HfZr3P4 (P3m1)

HfZr3P4 was modelled from HfZr3P4 (P3m1) by rearranging the Zr and Hf atoms into a pattern of space group P-3m1, then rearranging the Zr and Hf atoms into a pattern of space group P3m1.

How was it computed?
VASP relaxed the cell in r2SCAN, with PBE PAW potentials (P, Zr_sv, Hf_pv), a 450 eV cutoff, Gaussian smearing of 0.1 eV. A copy was also relaxed with PBEsol (GPAW).

Computing times, on virtual CPUs of a shared Intel Xeon server
Method | k-points | One run
r2SCAN (VASP) | 11×11×2 | not given
r2SCAN (GPAW) | 11×11×2 | 7.1 min on 8 CPUs
PBEsol (GPAW) | 11×11×2 | 2.8 min on 8 CPUs
MS0 (VASP) | 11×11×2 | not given
One run is the wall time to compute the 16-atom cell from scratch, at fixed geometry with those k-points, plus any analysis of its bands, orbitals and charges, which differs between methods.

The formation energy's elemental references include orthorhombic P. The density of states is a broadened average over interpolated bands, and can be 20% or more from the value at the Fermi level itself. The k-mesh alone can make changes of about 3% in the density of states, so its trend here is hardly resolved.

Where are the atoms?
The crystal is trigonal (P3m1). Its primitive cell in extended XYZ format, in Å:
16
Lattice="1.8483 3.2014 0 1.8483 -3.2014 0 0 0 -25.0059" pbc="T T T"
P 0 0 -7.94
P 0 0 -20.35
P 1.848 -1.067 -1.644
P 1.848 -1.067 -14.142
P 1.848 1.067 -4.792
P 1.848 1.067 -17.307
P 1.848 1.067 -11.096
P 1.848 1.067 -23.506
Zr 0 0 -3.33
Zr 0 0 -15.837
Zr 1.848 -1.067 -6.252
Zr 1.848 -1.067 -9.619
Zr 1.848 -1.067 -22.051
Zr 0 0 -24.963
Hf 1.848 -1.067 -18.721
Hf 0 0 -12.512

What does the calculation predict?
Formation energy (eV/atom): r2SCAN gives −1.531, PBEsol gives −1.468
Volume per atom (Å³): r2SCAN gives 18.50, PBEsol gives 17.97
Density of states within 0.4 eV of E_F (states/eV per atom): r2SCAN gives 0.30, PBEsol gives 0.29

It has no band gap in r2SCAN, and the states at the Fermi level are mainly Zr d.

What is known of its stability?
At 0 K, the machine-learned potential PET-OMat-S finds no imaginary vibration in a supercell of 64 atoms.